Computed properties of ScPt5P (P4/mmm)

The starting structure is a calculated one from the Alexandria database (agm002378837).

Our DFT code relaxed the cell in r2SCAN, with our DFT code's soft PAW datasets, plane waves to 500 eV, Gaussian smearing of 0.1 eV. A copy was also relaxed with the hybrid HSE06 (our DFT code), PBEsol (our DFT code) and the machine-learned potential MACE-MPA-0.

Computing times, on virtual CPUs of a shared AMD EPYC server
Method | k-points | One run
r2SCAN (our DFT code) | 10×10×6 | 67 s on 1 CPU
r2SCAN (VASP) | 10×10×6 | not given
PBEsol (our DFT code) | 10×10×6 | 45 s on 1 CPU
revTPSS (VASP) | 10×10×6 | not given
rMS-RPBEl (VASP) | 10×10×6 | not given
HSE06 (our DFT code) | 8×8×5 | 39 s on 6 CPUs
HISS (our DFT code) | 8×8×5 | 45 s on 6 CPUs
MACE-MPA-0 | n/a | under 1 s on 1 CPU
One run is the wall time to compute the 7-atom cell from scratch, at fixed geometry with those k-points, plus any analysis of its bands, orbitals and charges, which differs between methods.

The formation energy's elemental references include orthorhombic P. HSE06 tends to make a metal's bands too wide and its moments too large, so a GGA is often nearer to measurement. The density of states is a broadened average over interpolated bands, and can be 20% or more from the value at the Fermi level itself.

The crystal is tetragonal (P4/mmm). Its primitive cell in POSCAR format:
ScPt5P
1.0
3.9638 0 0
0 3.9638 0
0 0 6.9215
P Sc Pt
1 1 5
Direct
0.5 0.5 0.5
0 0 0
0.5 0.5 0
0 0.5 0.2921
0 0.5 0.7079
0.5 0 0.2921
0.5 0 0.7079

At 0 K, PBEsol finds no imaginary vibration at the zone centre.

Property | r2SCAN | HSE06 | PBEsol | MACE-MPA-0
Formation energy (eV/atom) | −0.922 | −1.041 | −0.880 | −0.841
Volume per atom (Å³) | 15.54 | 15.41 | 15.28 | 15.77
Bulk modulus (GPa) | 225 | 230 | 234 | 212
Density of states at E_F (states/eV per atom) | 0.19 | 0.13 | 0.20 | n/a
Shear modulus (GPa) | 79 | 81 | 86 | 69
Debye temperature from elasticity (K) | 298 | 301 | 309 | 279
Highest phonon at Γ (cm⁻¹) | n/a | 355 | 355 | 338

It has no band gap in r2SCAN. It has none in HSE06 or HISS either.